Relaxed structures: HfZr2TiO8

In HfZr2TiO8, every Ti atom was replaced by Si, Ge, Nb or Sn. Each began in the structure of HfZr2TiO8, and the atoms and the lattice relaxed within its symmetry.

HfZr2TiO8 (P-4m2), unstable to distortion according to a learned potential, relaxed in PBEsol (VASP):
{"group": "P-4m2", "cell": {"a": 3.529, "c": 10.295}, "sites": [["Hf", "1a", 0, 0, 0], ["O", "2g", 0, 0.5, 0.1523], ["O", "2g", 0, 0.5, 0.4119], ["O", "2g", 0, 0.5, 0.6476], ["O", "2g", 0, 0.5, 0.901], ["Ti", "1d", 0, 0, 0.5], ["Zr", "2f", 0.5, 0.5, 0.2534]]}

HfZr2GeO8 (P-4m2), unstable to distortion according to a learned potential, relaxed in PBEsol (VASP):
{"group": "P-4m2", "cell": {"a": 3.513, "c": 10.506}, "sites": [["Ge", "1d", 0, 0, 0.5], ["Hf", "1a", 0, 0, 0], ["O", "2g", 0, 0.5, 0.1532], ["O", "2g", 0, 0.5, 0.4161], ["O", "2g", 0, 0.5, 0.6552], ["O", "2g", 0, 0.5, 0.9046], ["Zr", "2f", 0.5, 0.5, 0.2502]]}

HfZr2SnO8 (P-4m2), held on the lattice of HfZr2TiO8, relaxed in PBEsol (VASP):
{"group": "P-4m2", "cell": {"a": 3.529, "c": 10.295}, "sites": [["Hf", "1a", 0, 0, 0], ["O", "2g", 0, 0.5, 0.1462], ["O", "2g", 0, 0.5, 0.3994], ["O", "2g", 0, 0.5, 0.6521], ["O", "2g", 0, 0.5, 0.9005], ["Sn", "1d", 0, 0, 0.5], ["Zr", "2f", 0.5, 0.5, 0.2472]]}
